Relaxed structures: LuSb2O4Cl

One point defect at a time was put into LuSb2O4Cl: Cl vacancy; Sb-on-Lu antisite. The perfect cell has 32 atoms. Its lattice was held, and the atoms relaxed.

LuSb2O4Cl (P4/mmm), relaxed in r2SCAN:
{"group": "P4/mmm", "cell": {"a": 3.745, "c": 8.754}, "sites": [["Cl", "1b", 0, 0, 0.5], ["Lu", "1a", 0, 0, 0], ["O", "4i", 0, 0.5, 0.1559], ["Sb", "2h", 0.5, 0.5, 0.2764]]}

LuSb2O4Cl (P4/mmm), relaxed in PBEsol:
{"group": "P4/mmm", "cell": {"a": 3.736, "c": 8.583}, "sites": [["Cl", "1b", 0, 0, 0.5], ["Lu", "1a", 0, 0, 0], ["O", "4i", 0, 0.5, 0.158], ["Sb", "2h", 0.5, 0.5, 0.2822]]}

LuSb2O4Cl (P4/mmm), relaxed in r2SCAN+D3(BJ):
{"group": "P4/mmm", "cell": {"a": 3.733, "c": 8.659}, "sites": [["Cl", "1b", 0, 0, 0.5], ["Lu", "1a", 0, 0, 0], ["O", "4i", 0, 0.5, 0.1572], ["Sb", "2h", 0.5, 0.5, 0.279]]}

A neutral Cl vacancy in LuSb2O4Cl (P4/mmm), 32-atom cell, spin-polarized, relaxed in r2SCAN:
{"group": "I4/mmm", "cell": {"a": 7.489, "c": 17.509}, "sites": [["Cl", "2b", 0, 0, 0.5], ["Cl", "4c", 0, 0.5, 0], ["Lu", "4d", 0, 0.5, 0.25], ["Lu", "4e", 0, 0, 0.2526], ["O", "16n", 0, 0.2493, 0.1744], ["O", "16n", 0, 0.2504, 0.3307], ["Sb", "16m", 0.2481, 0.2481, 0.1125]]}

A neutral Cl vacancy in LuSb2O4Cl (P4/mmm), 32-atom cell, spin-polarized, relaxed in PBEsol:
{"group": "I4/mmm", "cell": {"a": 7.472, "c": 17.165}, "sites": [["Cl", "2b", 0, 0, 0.5], ["Cl", "4c", 0, 0.5, 0], ["Lu", "4d", 0, 0.5, 0.25], ["Lu", "4e", 0, 0, 0.2516], ["O", "16n", 0, 0.2492, 0.1724], ["O", "16n", 0, 0.2502, 0.3309], ["Sb", "16m", 0.249, 0.249, 0.1097]]}

A neutral Cl vacancy in LuSb2O4Cl (P4/mmm), 32-atom cell, spin-polarized, relaxed in r2SCAN+D3(BJ):
{"group": "I4/mmm", "cell": {"a": 7.467, "c": 17.317}, "sites": [["Cl", "2b", 0, 0, 0.5], ["Cl", "4c", 0, 0.5, 0], ["Lu", "4d", 0, 0.5, 0.25], ["Lu", "4e", 0, 0, 0.2529], ["O", "16n", 0, 0.2491, 0.1738], ["O", "16n", 0, 0.2506, 0.3315], ["Sb", "16m", 0.2478, 0.2478, 0.1111]]}

A neutral Sb-on-Lu antisite in LuSb2O4Cl (P4/mmm), 32-atom cell, relaxed in r2SCAN:
{"group": "I4/mmm", "cell": {"a": 7.489, "c": 17.509}, "sites": [["Cl", "4d", 0, 0.5, 0.25], ["Cl", "4e", 0, 0, 0.2492], ["Lu", "2b", 0, 0, 0.5], ["Lu", "4c", 0, 0.5, 0], ["O", "16n", 0, 0.2487, 0.4219], ["O", "16n", 0, 0.2559, 0.0805], ["Sb", "2a", 0, 0, 0], ["Sb", "16m", 0.248, 0.248, 0.3606]]}

A neutral Sb-on-Lu antisite in LuSb2O4Cl (P4/mmm), 32-atom cell, relaxed in PBEsol:
{"group": "I4/mmm", "cell": {"a": 7.472, "c": 17.165}, "sites": [["Cl", "4d", 0, 0.5, 0.25], ["Cl", "4e", 0, 0, 0.2494], ["Lu", "2b", 0, 0, 0.5], ["Lu", "4c", 0, 0.5, 0], ["O", "16n", 0, 0.2487, 0.4208], ["O", "16n", 0, 0.2562, 0.0816], ["Sb", "2a", 0, 0, 0], ["Sb", "16m", 0.248, 0.248, 0.3577]]}

A neutral Sb-on-Lu antisite in LuSb2O4Cl (P4/mmm), 32-atom cell, relaxed in r2SCAN+D3(BJ):
{"group": "I4/mmm", "cell": {"a": 7.467, "c": 17.317}, "sites": [["Cl", "4d", 0, 0.5, 0.25], ["Cl", "4e", 0, 0, 0.2489], ["Lu", "2b", 0, 0, 0.5], ["Lu", "4c", 0, 0.5, 0], ["O", "16n", 0, 0.2487, 0.4213], ["O", "16n", 0, 0.2558, 0.0811], ["Sb", "2a", 0, 0, 0], ["Sb", "16m", 0.248, 0.248, 0.3593]]}
